V3Cr3Ge2 (R32)

V3Cr3Ge2 was modelled from Cr3Ge (Pm-3n) by replacing 50% of the Cr by Mo in an ordered pattern, then replacing Mo by V.

Method
VASP relaxed the cell in PBEsol, with PBE PAW potentials (V_sv, Cr_pv, Ge_d), a 500 eV cutoff, Gaussian smearing of 0.1 eV. A copy was also relaxed with the machine-learned potential PET-OMat-S and MS-B86bl (VASP).

Computing times, on virtual CPUs of a shared Intel Xeon server
Method | k-points | One run
PBEsol (VASP) | 8×8×8 | not given
r2SCAN (GPAW) | 8×8×8 | 3.1 min on 6 CPUs
MS-B86bl (VASP) | 8×8×8 | not given
PET-OMat-S | n/a | under 1 s on 1 CPU
One run is the wall time to compute the 8-atom cell from scratch, at fixed geometry with those k-points, plus any analysis of its bands, orbitals and charges, which differs between methods.

The properties listed below are for a state with no moment on Cr. MS-B86bl is a meta-GGA “made simple”, meant for molecules on metals. The density of states is a broadened average over interpolated bands, and can be 20% or more from the value at the Fermi level itself.

Structure
data_V3Cr3Ge2
_symmetry_space_group_name_H-M 'R32'
_symmetry_Int_Tables_number 155
_cell_length_a 6.512
_cell_length_b 6.512
_cell_length_c 7.987
_cell_angle_alpha 90
_cell_angle_beta 90
_cell_angle_gamma 120
loop_
_atom_site_label
_atom_site_fract_x
_atom_site_fract_y
_atom_site_fract_z
Cr1 0 0.7501 0
V1 0 0.2501 0.5
Ge1 0 0 0.249

Properties
Method | Formation energy (eV/atom) | Volume per atom (Å³) | Bulk modulus (GPa) | Density of states at E_F (states/eV per atom)
PBEsol | −0.341 | 12.22 | n/a | 0.49
PET-OMat-S | −0.266 | 12.68 | 203 | n/a
MS-B86bl | −0.273 | 12.42 | n/a | 0.49

It has no band gap in PBEsol, and the states at the Fermi level are mainly Cr d and V d.

Stability
At 0 K, PET-OMat-S finds no imaginary vibration in a supercell of 64 atoms.